Relaxed structures: MoSSe

In a sheet of MoSSe, every Mo atom was replaced by Nb, Sn or Re. Each began in the structure of MoSSe, and the atoms and the in-plane lattice relaxed within its symmetry.

A sheet of NbSSe, held on the lattice of MoSSe, relaxed in PBEsol (GPAW):
3
Lattice="3.203 0 0 -1.6015 2.7738 0 0 0 16.2504" pbc="T T F"
S 1.601 0.925 6.462
Nb 0 1.849 8.025
Se 1.601 0.925 9.8
